Relaxed structures: Sc2HfRu3

One point defect at a time was put into Sc2HfRu3: Sc vacancy; Sc-on-Hf antisite; H interstitial. The perfect cell has 24 atoms. Its lattice was held, and the atoms relaxed.

Sc2HfRu3 (P4/mmm), relaxed in PBEsol:
{"group": "P4/mmm", "cell": {"a": 3.182, "c": 9.535}, "sites": [["Hf", "1a", 0, 0, 0], ["Ru", "1d", 0.5, 0.5, 0.5], ["Ru", "2h", 0.5, 0.5, 0.1644], ["Sc", "2g", 0, 0, 0.3363]]}

Sc2HfRu3 (P4/mmm), relaxed in r2SCAN+SOC:
{"group": "P4/mmm", "cell": {"a": 3.206, "c": 9.608}, "sites": [["Hf", "1a", 0, 0, 0], ["Ru", "1d", 0.5, 0.5, 0.5], ["Ru", "2h", 0.5, 0.5, 0.1636], ["Sc", "2g", 0, 0, 0.3361]]}

A neutral Sc vacancy in Sc2HfRu3 (P4/mmm), 24-atom cell, relaxed in r2SCAN:
{"group": "I4mm", "cell": {"a": 6.412, "c": 19.221}, "sites": [["Hf", "2a", 0, 0, 0.004], ["Hf", "2a", 0, 0, 0.5014], ["Hf", "4b", 0, 0.5, 0.0003], ["Ru", "8c", 0.2451, 0.2451, 0.2482], ["Ru", "8c", 0.2492, 0.2492, 0.0827], ["Ru", "8c", 0.2495, 0.2495, 0.9183], ["Sc", "2a", 0, 0, 0.3303], ["Sc", "2a", 0, 0, 0.6693], ["Sc", "2a", 0, 0, 0.8326], ["Sc", "4b", 0, 0.5, 0.167], ["Sc", "4b", 0, 0.5, 0.3316]]}

A neutral Sc vacancy in Sc2HfRu3 (P4/mmm), 24-atom cell, relaxed in PBEsol:
{"group": "I4mm", "cell": {"a": 6.364, "c": 19.07}, "sites": [["Hf", "2a", 0, 0, 0.0043], ["Hf", "2a", 0, 0, 0.5011], ["Hf", "4b", 0, 0.5, 0.0004], ["Ru", "8c", 0.2455, 0.2455, 0.248], ["Ru", "8c", 0.2491, 0.2491, 0.0833], ["Ru", "8c", 0.2495, 0.2495, 0.918], ["Sc", "2a", 0, 0, 0.3294], ["Sc", "2a", 0, 0, 0.6692], ["Sc", "2a", 0, 0, 0.8327], ["Sc", "4b", 0, 0.5, 0.1673], ["Sc", "4b", 0, 0.5, 0.3314]]}

A neutral Sc vacancy in Sc2HfRu3 (P4/mmm), 24-atom cell, relaxed in r2SCAN+SOC:
{"group": "I4mm", "cell": {"a": 6.411, "c": 19.215}, "sites": [["Hf", "2a", 0, 0, 0.0039], ["Hf", "2a", 0, 0, 0.5015], ["Hf", "4b", 0, 0.5, 0.0003], ["Ru", "8c", 0.2448, 0.2448, 0.2481], ["Ru", "8c", 0.2492, 0.2492, 0.0826], ["Ru", "8c", 0.2495, 0.2495, 0.9184], ["Sc", "2a", 0, 0, 0.3305], ["Sc", "2a", 0, 0, 0.6694], ["Sc", "2a", 0, 0, 0.8326], ["Sc", "4b", 0, 0.5, 0.167], ["Sc", "4b", 0, 0.5, 0.3316]]}

A neutral Sc-on-Hf antisite in Sc2HfRu3 (P4/mmm), 24-atom cell, relaxed in r2SCAN:
{"group": "I4/mmm", "cell": {"a": 6.412, "c": 19.221}, "sites": [["Hf", "2b", 0, 0, 0.5], ["Hf", "4c", 0, 0.5, 0], ["Ru", "8f", 0.25, 0.25, 0.25], ["Ru", "16m", 0.2487, 0.2487, 0.4179], ["Sc", "2a", 0, 0, 0], ["Sc", "4e", 0, 0, 0.1672], ["Sc", "4e", 0, 0, 0.3322], ["Sc", "8g", 0, 0.5, 0.1678]]}

A neutral Sc-on-Hf antisite in Sc2HfRu3 (P4/mmm), 24-atom cell, relaxed in PBEsol:
{"group": "I4/mmm", "cell": {"a": 6.364, "c": 19.07}, "sites": [["Hf", "2b", 0, 0, 0.5], ["Hf", "4c", 0, 0.5, 0], ["Ru", "8f", 0.25, 0.25, 0.25], ["Ru", "16m", 0.2489, 0.2489, 0.4176], ["Sc", "2a", 0, 0, 0], ["Sc", "4e", 0, 0, 0.1672], ["Sc", "4e", 0, 0, 0.3321], ["Sc", "8g", 0, 0.5, 0.1679]]}

A neutral Sc-on-Hf antisite in Sc2HfRu3 (P4/mmm), 24-atom cell, relaxed in r2SCAN+SOC:
{"group": "I4/mmm", "cell": {"a": 6.411, "c": 19.215}, "sites": [["Hf", "2b", 0, 0, 0.5], ["Hf", "4c", 0, 0.5, 0], ["Ru", "8f", 0.25, 0.25, 0.25], ["Ru", "16m", 0.2487, 0.2487, 0.4179], ["Sc", "2a", 0, 0, 0], ["Sc", "4e", 0, 0, 0.1673], ["Sc", "4e", 0, 0, 0.3322], ["Sc", "8g", 0, 0.5, 0.1678]]}

A neutral H interstitial in Sc2HfRu3 (P4/mmm), 24-atom cell, relaxed in r2SCAN:
{"group": "Imm2", "cell": {"a": 6.412, "b": 19.221, "c": 6.412}, "sites": [["H", "2b", 0, 0.5, 0.2494], ["Hf", "4d", 0, 0.2501, 0.9997], ["Hf", "4d", 0, 0.2501, 0.4996], ["Ru", "4c", 0.2319, 0, 0.7497], ["Ru", "4c", 0.2492, 0.5, 0.7497], ["Ru", "8e", 0.2494, 0.3314, 0.7496], ["Ru", "8e", 0.2499, 0.1682, 0.7496], ["Sc", "4d", 0, 0.083, 0.4967], ["Sc", "4d", 0, 0.083, 0.0026], ["Sc", "4d", 0, 0.4173, 0.9972], ["Sc", "4d", 0, 0.4173, 0.502]]}

A neutral H interstitial in Sc2HfRu3 (P4/mmm), 24-atom cell, relaxed in PBEsol:
{"group": "Imm2", "cell": {"a": 6.364, "b": 19.07, "c": 6.364}, "sites": [["H", "2b", 0, 0.5, 0.2498], ["Hf", "4d", 0, 0.2502, 0.4996], ["Hf", "4d", 0, 0.2502, 0.9997], ["Ru", "4c", 0.2306, 0, 0.7496], ["Ru", "4c", 0.2492, 0.5, 0.7496], ["Ru", "8e", 0.2495, 0.3318, 0.7496], ["Ru", "8e", 0.2499, 0.1678, 0.7496], ["Sc", "4d", 0, 0.083, 0.003], ["Sc", "4d", 0, 0.083, 0.4963], ["Sc", "4d", 0, 0.4174, 0.5019], ["Sc", "4d", 0, 0.4174, 0.9974]]}

A neutral H interstitial in Sc2HfRu3 (P4/mmm), 24-atom cell, relaxed in r2SCAN+SOC:
{"group": "Imm2", "cell": {"a": 6.411, "b": 19.215, "c": 6.411}, "sites": [["H", "2b", 0, 0.5, 0.2496], ["Hf", "4d", 0, 0.2501, 0.9997], ["Hf", "4d", 0, 0.2501, 0.4996], ["Ru", "4c", 0.2318, 0, 0.7496], ["Ru", "4c", 0.2492, 0.5, 0.7496], ["Ru", "8e", 0.2494, 0.3314, 0.7496], ["Ru", "8e", 0.2499, 0.1683, 0.7496], ["Sc", "4d", 0, 0.083, 0.4966], ["Sc", "4d", 0, 0.083, 0.0027], ["Sc", "4d", 0, 0.4173, 0.9972], ["Sc", "4d", 0, 0.4173, 0.5021]]}
